Ti5In3 (Cmmm)

The starting structure is a calculated one from the Alexandria database (agm003290605).

How was it computed?
The geometry is from PBEsol (VASP, 450 eV cutoff) under symmetry constraints. Single-point runs followed with MGGAC (VASP) and r2SCAN (VASP). Values from the machine-learned potential PET-OMat-S follow a separate relaxation.

Computing times, on virtual CPUs of a shared AMD EPYC server
Method | k-points | One run
PBEsol (VASP) | 7×7×9 | 2.1 min on 4 CPUs
MGGAC (VASP) | 7×7×9 | 5.4 min on 4 CPUs
r2SCAN (VASP) | 7×7×9 | 5.2 min on 4 CPUs
PET-OMat-S | n/a | under 1 s on 1 CPU
One run is the wall time to compute the 8-atom cell from scratch, at fixed geometry with those k-points, plus any analysis of its bands, orbitals and charges, which differs between methods.

MGGAC is a meta-GGA whose exchange comes from a model hole and depends on the kinetic energy density alone. The density of states is a broadened average over interpolated bands, and can be 20% or more from the value at the Fermi level itself.

Where are the atoms?
data_Ti5In3
_symmetry_space_group_name_H-M 'Cmmm'
_symmetry_Int_Tables_number 65
_cell_length_a 8.349
_cell_length_b 8.404
_cell_length_c 4.108
_cell_angle_alpha 90
_cell_angle_beta 90
_cell_angle_gamma 90
loop_
_atom_site_label
_atom_site_fract_x
_atom_site_fract_y
_atom_site_fract_z
Ti1 0 0 0
Ti2 0.25 0.25 0
Ti3 0 0.2348 0.5
In1 0 0.5 0
In2 0.2476 0 0.5

What does the calculation predict?
Formation energy (eV/atom): PBEsol gives −0.160, PET-OMat-S gives −0.121
Volume per atom (Å³): PBEsol gives 18.02, PET-OMat-S gives 18.78
Bulk modulus (GPa): PET-OMat-S gives 93
Density of states at E_F (states/eV per atom): PBEsol gives 1.22, MGGAC gives 1.02, r2SCAN gives 1.08

It has no band gap in PBEsol, and the states at the Fermi level are mainly Ti d.

What is known of its stability?
At 0 K, PET-OMat-S finds no imaginary vibration in a supercell of 64 atoms.